Relaxed structures: NbW4Mo

In NbW4Mo, one W atom in 24 (next to 2 Mo, 1 Nb and 5 W) was replaced by Zr or Ta. All runs used one cell of 36 atoms, in which the atoms and the lattice relaxed.

NbW4Mo (C2/m), relaxed in r2SCAN+D3(BJ)-ATM:
{"group": "C2/m", "cell": {"a": 9.506, "b": 4.505, "c": 5.486, "beta": 125.0}, "sites": [["Mo", "2c", 0, 0, 0.5], ["Nb", "2a", 0, 0, 0], ["W", "4i", 0.1648, 0.5, 0.8319], ["W", "4i", 0.1687, 0.5, 0.335]]}

Zr substituting for W (next to 2 Mo, 1 Nb and 5 W) in NbW4Mo (C2/m), 1 in 24, relaxed in r2SCAN:
36
Lattice="-1.6134 6.789 -4.5125 1.6134 6.789 4.5125 9.5665 0 0.0074" pbc="T T T"
Zr 1.059 6.789 -3.736
W -1.071 4.518 -3
W 3.78 6.789 -2.978
W -1.071 9.06 -3
Mo 1.592 4.49 -2.233
Mo 6.365 6.789 -2.248
Mo 1.592 9.088 -2.233
W 4.242 4.526 -1.508
W 8.982 6.789 -1.463
W 4.242 9.052 -1.508
W 2.095 2.31 -0.787
W 2.095 11.268 -0.787
W 6.884 4.521 -0.749
W 2.113 6.789 -0.747
W 6.884 9.057 -0.749
Nb 4.79 2.267 0
Nb 9.557 4.531 0.013
Nb 4.789 6.789 0.003
Nb 9.557 9.047 0.013
Nb 4.79 11.311 0
W 7.46 2.27 0.764
W 2.674 4.533 0.761
W 7.457 6.789 0.765
W 2.674 9.045 0.761
W 7.46 11.308 0.764
W 5.346 4.528 1.509
W 0.548 6.789 1.515
W 5.346 9.05 1.509
Mo 3.199 6.789 2.248
Mo 7.988 4.521 2.258
Mo 7.988 9.057 2.258
W 10.615 4.528 3.008
W 5.871 6.789 2.964
W 10.615 9.05 3.008
W 8.511 6.789 3.757
Nb 11.144 6.789 4.509

Zr substituting for W (next to 2 Mo, 1 Nb and 5 W) in NbW4Mo (C2/m), 1 in 24, relaxed in PBEsol:
36
Lattice="-1.6021 6.7518 -4.4866 1.6021 6.7518 4.4866 9.5084 0 0.0042" pbc="T T T"
Zr 1.051 6.752 -3.718
W -1.065 4.493 -2.984
W 3.75 6.752 -2.966
W -1.065 9.011 -2.984
Mo 1.582 4.468 -2.223
Mo 6.327 6.752 -2.238
Mo 1.582 9.035 -2.223
W 4.217 4.501 -1.5
W 8.934 6.752 -1.461
W 4.217 9.003 -1.5
W 2.085 2.293 -0.78
W 2.085 11.211 -0.78
W 6.846 4.497 -0.747
W 2.102 6.752 -0.743
W 6.846 9.007 -0.747
Nb 4.762 2.256 -0.002
Nb 9.499 4.506 0.009
Nb 4.759 6.752 0.001
Nb 9.499 8.998 0.009
Nb 4.762 11.248 -0.002
W 7.412 2.257 0.757
W 2.656 4.507 0.755
W 7.409 6.752 0.757
W 2.656 8.997 0.755
W 7.412 11.246 0.757
W 5.31 4.503 1.498
W 0.543 6.752 1.505
W 5.31 9 1.498
Mo 7.938 4.497 2.244
Mo 3.178 6.752 2.234
Mo 7.938 9.007 2.244
W 10.553 4.503 2.989
W 5.833 6.752 2.951
W 10.553 9.001 2.989
W 8.46 6.752 3.734
Nb 11.079 6.752 4.482

Zr substituting for W (next to 2 Mo, 1 Nb and 5 W) in NbW4Mo (C2/m), 1 in 24, relaxed in r2SCAN+D3(BJ)-ATM:
36
Lattice="-1.6101 6.7746 -4.5031 1.6101 6.7746 4.5031 9.546 0 0.0076" pbc="T T T"
Zr 1.056 6.775 -3.728
W -1.069 4.508 -2.994
W 3.77 6.775 -2.972
W -1.069 9.041 -2.994
Mo 1.588 4.481 -2.229
Mo 6.352 6.775 -2.244
Mo 1.588 9.068 -2.229
W 4.232 4.516 -1.505
W 8.964 6.775 -1.46
W 4.232 9.033 -1.505
W 2.091 2.304 -0.785
W 2.091 11.245 -0.785
W 6.87 4.511 -0.748
W 2.109 6.775 -0.745
W 6.87 9.038 -0.748
Nb 4.78 2.262 0
Nb 9.536 4.522 0.013
Nb 4.779 6.775 0.003
Nb 9.536 9.027 0.013
Nb 4.78 11.287 0
W 7.443 2.265 0.763
W 2.668 4.523 0.76
W 7.44 6.775 0.764
W 2.668 9.026 0.76
W 7.443 11.284 0.763
W 5.334 4.519 1.505
W 0.547 6.775 1.512
W 5.334 9.03 1.505
Mo 3.192 6.775 2.244
Mo 7.971 4.512 2.254
Mo 7.971 9.037 2.254
W 10.593 4.518 3.002
W 5.857 6.775 2.96
W 10.593 9.031 3.002
W 8.494 6.775 3.749
Nb 11.122 6.775 4.501

Zr substituting for W (next to 2 Mo, 1 Nb and 5 W) in NbW4Mo (C2/m), 1 in 24, relaxed in HSE06:
36
Lattice="-1.6079 6.7701 -4.4987 1.6079 6.7701 4.4987 9.5394 0 0.0054" pbc="T T T"
Zr 1.059 6.77 -3.722
W -1.063 4.507 -2.992
W 3.774 6.77 -2.969
W -1.063 9.034 -2.992
Mo 1.588 4.475 -2.226
Mo 6.348 6.77 -2.243
Mo 1.588 9.065 -2.226
W 4.228 4.513 -1.504
W 8.954 6.77 -1.46
W 4.228 9.027 -1.504
W 2.087 2.305 -0.788
W 6.862 4.508 -0.75
W 6.862 9.032 -0.75
W 2.087 11.236 -0.788
W 2.105 6.77 -0.748
Nb 4.775 2.259 0
Nb 9.529 4.519 0.011
Nb 4.777 6.77 0.002
Nb 9.529 9.021 0.011
Nb 4.775 11.281 0
W 7.44 2.264 0.762
W 2.669 4.52 0.76
W 7.437 6.77 0.763
W 2.669 9.02 0.76
W 7.44 11.276 0.762
W 5.334 4.516 1.502
W 0.549 6.77 1.511
W 5.334 9.024 1.502
Mo 7.965 4.508 2.25
Mo 3.189 6.77 2.242
Mo 7.965 9.032 2.25
W 10.581 4.515 2.997
W 5.85 6.77 2.954
W 10.581 9.025 2.997
W 8.485 6.77 3.742
Nb 11.11 6.77 4.492

Ta substituting for W (next to 2 Mo, 1 Nb and 5 W) in NbW4Mo (C2/m), 1 in 24, relaxed in r2SCAN:
36
Lattice="-1.6096 6.7793 -4.5063 1.6096 6.7793 4.5063 9.5421 0 0.008" pbc="T T T"
Ta 1.06 6.779 -3.738
W -1.06 4.519 -2.998
W 3.736 6.779 -2.984
W -1.06 9.039 -2.998
Mo 1.584 4.504 -2.243
Mo 6.35 6.779 -2.246
Mo 1.584 9.054 -2.243
W 4.225 4.519 -1.505
W 8.979 6.779 -1.485
W 4.225 9.04 -1.505
W 2.097 2.278 -0.768
W 2.104 6.779 -0.753
W 2.097 11.28 -0.768
W 6.871 4.518 -0.749
W 6.871 9.041 -0.749
Nb 4.772 2.259 0.003
Nb 9.537 4.521 0.011
Nb 4.773 6.779 0.004
Nb 9.537 9.037 0.011
Nb 4.772 11.299 0.003
W 7.44 2.263 0.763
W 2.667 4.523 0.76
W 7.438 6.779 0.764
W 2.667 9.036 0.76
W 7.44 11.296 0.763
W 5.327 4.521 1.51
W 0.549 6.779 1.51
W 5.327 9.038 1.51
Mo 7.964 4.517 2.258
Mo 3.191 6.779 2.255
Mo 7.964 9.041 2.258
W 10.595 4.519 3.003
W 5.84 6.779 2.984
W 10.595 9.039 3.003
W 8.487 6.779 3.753
Nb 11.134 6.779 4.509

Ta substituting for W (next to 2 Mo, 1 Nb and 5 W) in NbW4Mo (C2/m), 1 in 24, relaxed in PBEsol:
36
Lattice="-1.6003 6.7406 -4.4832 1.6003 6.7406 4.4832 9.4886 0 0.0073" pbc="T T T"
Ta 1.052 6.741 -3.72
W -1.056 4.493 -2.984
W 3.712 6.741 -2.971
W -1.056 8.988 -2.984
Mo 1.575 4.48 -2.232
Mo 6.314 6.741 -2.235
Mo 1.575 9.001 -2.232
W 4.203 4.493 -1.497
W 8.931 6.741 -1.478
W 4.203 8.988 -1.497
W 2.088 2.264 -0.762
W 2.088 11.217 -0.762
W 6.836 4.492 -0.746
W 2.095 6.741 -0.749
W 6.836 8.989 -0.746
Nb 4.746 2.247 0.002
Nb 9.484 4.495 0.01
Nb 4.746 6.741 0.004
Nb 9.484 8.986 0.01
Nb 4.746 11.234 0.002
W 7.396 2.25 0.759
W 2.65 4.497 0.755
W 7.394 6.741 0.759
W 2.65 8.985 0.755
W 7.396 11.231 0.759
W 5.295 4.495 1.501
W 0.545 6.741 1.502
W 5.295 8.986 1.501
Mo 7.919 4.492 2.246
Mo 3.173 6.741 2.242
Mo 7.919 8.99 2.246
W 10.537 4.494 2.989
W 5.808 6.741 2.971
W 10.537 8.988 2.989
W 8.441 6.741 3.734
Nb 11.073 6.741 4.486

Ta substituting for W (next to 2 Mo, 1 Nb and 5 W) in NbW4Mo (C2/m), 1 in 24, relaxed in r2SCAN+D3(BJ)-ATM:
36
Lattice="-1.6065 6.7649 -4.4972 1.6065 6.7649 4.4972 9.5225 0 0.0084" pbc="T T T"
Ta 1.057 6.765 -3.73
W -1.058 4.51 -2.993
W 3.728 6.765 -2.979
W -1.058 9.02 -2.993
Mo 1.581 4.495 -2.238
Mo 6.336 6.765 -2.241
Mo 1.581 9.035 -2.238
W 4.216 4.509 -1.502
W 8.961 6.765 -1.481
W 4.216 9.02 -1.502
W 2.093 2.273 -0.766
W 2.1 6.765 -0.752
W 2.093 11.256 -0.766
W 6.858 4.509 -0.748
W 6.858 9.021 -0.748
Nb 4.762 2.255 0.003
Nb 9.518 4.512 0.011
Nb 4.763 6.765 0.004
Nb 9.518 9.018 0.011
Nb 4.762 11.275 0.003
W 7.424 2.258 0.763
W 2.662 4.513 0.759
W 7.423 6.765 0.763
W 2.662 9.017 0.759
W 7.424 11.272 0.763
W 5.316 4.511 1.507
W 0.548 6.765 1.507
W 5.316 9.019 1.507
Mo 7.948 4.508 2.254
Mo 3.184 6.765 2.25
Mo 7.948 9.022 2.254
W 10.573 4.51 2.998
W 5.828 6.765 2.979
W 10.573 9.02 2.998
W 8.47 6.765 3.746
Nb 11.112 6.765 4.5

Ta substituting for W (next to 2 Mo, 1 Nb and 5 W) in NbW4Mo (C2/m), 1 in 24, relaxed in HSE06:
36
Lattice="-1.6021 6.7626 -4.4916 1.6021 6.7626 4.4916 9.5158 0 0.0015" pbc="T T T"
Ta 1.062 6.763 -3.725
W -1.052 4.509 -2.989
W 3.733 6.763 -2.977
W -1.052 9.017 -2.989
Mo 1.582 4.492 -2.236
Mo 6.334 6.763 -2.243
Mo 1.582 9.033 -2.236
W 4.212 4.508 -1.503
W 8.951 6.763 -1.485
W 4.212 9.017 -1.503
W 2.089 2.275 -0.77
W 6.85 4.507 -0.753
W 2.097 6.763 -0.755
W 6.85 9.018 -0.753
W 2.089 11.251 -0.77
Nb 4.758 2.253 0
Nb 9.51 4.51 0.005
Nb 4.76 6.763 0.001
Nb 9.51 9.015 0.005
Nb 4.758 11.272 0
W 7.421 2.257 0.758
W 2.662 4.512 0.758
W 7.42 6.763 0.758
W 2.662 9.013 0.758
W 7.421 11.268 0.758
W 5.315 4.51 1.501
W 0.549 6.763 1.505
W 5.315 9.016 1.501
Mo 7.941 4.506 2.246
Mo 3.18 6.763 2.246
Mo 7.941 9.019 2.246
W 10.56 4.508 2.987
W 5.82 6.763 2.97
W 10.56 9.017 2.987
W 8.46 6.763 3.734
Nb 11.099 6.763 4.487
